Relaxed structures: CuZnS2

Films of CuZnS2 with (11-20) faces were cut to different thicknesses. Each has the bulk's composition, and bare surfaces. The in-plane lattice was held at the bulk's, and all atoms relaxed.

CuZnS2 (P3m1), relaxed in PBEsol (GPAW):
{"group": "P3m1", "cell": {"a": 3.675, "c": 6.188}, "sites": [["Cu", "1a", 0, 0, 0.4991], ["S", "1a", 0, 0, 0.8662], ["S", "1c", "2/3", "1/3", 0.3788], ["Zn", "1c", "2/3", "1/3", 0.0058]]}

The (11-20) surface of CuZnS2 (P3m1), 3.7 Å film, relaxed in PBEsol (GPAW):
8
Lattice="6.1882 0 0 0 6.3645 0 0 0 14.8352" pbc="T T F"
S 0.846 5.45 6.099
S 4.03 0.99 6.762
Cu 2.852 5.539 6.939
Zn 0.007 0.75 7.336
Zn 0.007 3.932 7.499
Cu 2.852 2.357 7.896
S 4.03 4.173 8.074
S 0.846 2.267 8.736

The (11-20) surface of CuZnS2 (P3m1), 5.5 Å film, relaxed in PBEsol (GPAW):
12
Lattice="6.1882 0 0 0 6.3645 0 0 0 16.6703" pbc="T T F"
S 0.811 5.091 6.304
S 3.964 1.142 6.498
Zn 6.134 0.699 6.851
Cu 2.824 5.702 6.915
S 0.942 2.134 8.335
Cu 3.26 2.188 8.335
Zn 0.043 4.28 8.335
S 3.87 4.318 8.335
Zn 6.134 0.699 9.82
Cu 2.824 5.702 9.755
S 3.964 1.142 10.173
S 0.811 5.091 10.366

The (11-20) surface of CuZnS2 (P3m1), 7.3 Å film, relaxed in PBEsol (GPAW):
16
Lattice="6.1882 0 0 0 6.3645 0 0 0 18.5055" pbc="T T F"
S 0.816 5.108 6.235
S 3.953 1.116 6.517
Zn 6.119 0.666 6.928
Cu 2.815 5.685 6.907
Zn 0.019 4.253 8.199
Cu 3.198 2.181 8.295
S 3.857 4.334 8.338
S 0.882 2.115 8.382
S 0.882 5.297 10.123
S 3.857 1.152 10.167
Cu 3.198 5.364 10.21
Zn 0.019 1.071 10.306
Cu 2.815 2.503 11.598
Zn 6.119 3.848 11.577
S 3.953 4.298 11.989
S 0.816 1.926 12.27
